HfZr2VS8 (Amm2)

HfZr2VS8 was derived from HfZr2TiO8 (Amm2; itself made from ZrO2 by substitution) by replacing Ti by V, then replacing O by S.

VASP relaxed the cell in PBEsol, with PBE PAW potentials (S, V_sv, Zr_sv, Hf_pv), a 520 eV cutoff, Gaussian smearing of 0.1 eV. That geometry also served for r2SCAN+rVV10 (VASP).

Computing times, on virtual CPUs of a shared server
Method | k-points | One run
PBEsol (VASP) | 8×5×5 | 4.8 min on 16 CPUs
r2SCAN+rVV10 (VASP) | 8×5×5 | 28 min on 16 CPUs
One run is the wall time to compute the 12-atom cell from scratch, at fixed geometry with those k-points, plus any analysis of its bands, orbitals and charges, which differs between methods.

The cell's proportions changed by 48% as it relaxed. The density of states is a broadened average over interpolated bands, and can be 20% or more from the value at the Fermi level itself. The formation energy's elemental references include the S8 molecule. The spins were started parallel, and another order may lie lower. A review of the runs doubts the density of states, as the average over energy may be far from the value at the Fermi level itself, and can even change the other way.

Formation energy (eV/atom): PBEsol gives −1.269
Spin moment per atom (μB): PBEsol gives 0.08, r2SCAN+rVV10 gives 0.08
Volume per atom (Å³): PBEsol gives 22.53
Density of states within 0.4 eV of E_F (states/eV per atom): PBEsol gives 0.17, r2SCAN+rVV10 gives 0.12

It has no band gap in PBEsol, and the states at the Fermi level are mainly V d.

The crystal is orthorhombic (Amm2). Its primitive cell in POSCAR format:
HfZr2VS8
1.0
3.5561 0 0
0 4.935 7.7035
0 -4.935 7.7035
S V Zr Hf
8 1 2 1
Direct
0 0.0659 0.0659
0 0.8365 0.8365
0.5 0.1798 0.669
0.5 0.4527 0.9259
0 0.5359 0.5359
0 0.3327 0.3327
0.5 0.669 0.1798
0.5 0.9259 0.4527
0.5 0.4504 0.4504
0 0.5451 0.0439
0 0.0439 0.5451
0.5 0.9622 0.9622